Ti7VCN7 (R3m)

The starting structure is that of TiN (Fm-3m), with 1/8 of the Ti replaced by V and 1/8 of the N replaced by C in one ordered arrangement.

The geometry is from r2SCAN (our DFT code, 500 eV cutoff) under symmetry constraints. Single-point runs followed with the hybrid HISS (our DFT code). Values from the machine-learned potential PET-MAD-S 1.6 and the hybrid HSE06 (our DFT code) follow a separate relaxation.

Computing times, on virtual CPUs of a shared AMD EPYC server
Method | k-points | One run
r2SCAN (our DFT code) | 12×12×12 | 77 s on 6 CPUs
r2SCAN (VASP) | 12×12×12 | not given
r2SCAN+SOC (our DFT code) | 12×12×12 | 9.2 min on 12 CPUs
TM (VASP) | 12×12×12 | not given
HISS (our DFT code) | 11×11×11 | 4.1 min on 16 CPUs
HSE06 (our DFT code) | 11×11×11 | 3.5 min on 16 CPUs
PET-MAD-S 1.6 | n/a | under 1 s on 1 CPU
One run is the wall time to compute the 16-atom cell from scratch, at fixed geometry with those k-points, plus any analysis of its bands, orbitals and charges, which differs between methods.

The formation energy's elemental references include diamond-cubic C. HISS tends to make a metal's bands too wide and its moments too large, so a GGA is often nearer to measurement. HSE06 tends to make a metal's bands too wide and its moments too large, so a GGA is often nearer to measurement. HISS is a doubly range-separated hybrid on PBE, with exact exchange only at middle range. The density of states is a broadened average over interpolated bands, and can be 20% or more from the value at the Fermi level itself.

The crystal is trigonal (R3m). Its primitive cell in extended XYZ format, in Å:
16
Lattice="2.9906 0 0 -1.4953 -2.5899 0 0 1.7266 -19.5082" pbc="T T T"
C 0 0 -3.704
N 0 0 -18.274
N 1.495 -0.863 -15.828
N 1.495 0.863 -13.386
N 0 0 -10.935
N 1.495 -0.863 -8.523
N 0 -1.727 -6.19
N 1.495 -0.863 -1.196
Ti 1.495 -0.863 -19.488
Ti 1.495 0.863 -17.06
Ti 0 0 -14.597
Ti 1.495 -0.863 -12.182
Ti 0 -1.727 -9.691
Ti 1.495 -0.863 -4.93
Ti 0 -1.727 -2.468
V 0 0 -7.367

At 0 K, PET-MAD-S 1.6 finds it unstable, with imaginary vibration in a supercell of 64 atoms (down to 196i cm⁻¹).

Property | Method and value
Formation energy (eV/atom) | r2SCAN gives −1.746, PET-MAD-S 1.6 gives −1.787, HSE06 gives −1.646
Bulk modulus (GPa) | PET-MAD-S 1.6 gives 261
Density of states within 0.4 eV of E_F (states/eV per atom) | r2SCAN gives 0.43, HISS gives 0.32, HSE06 gives 0.32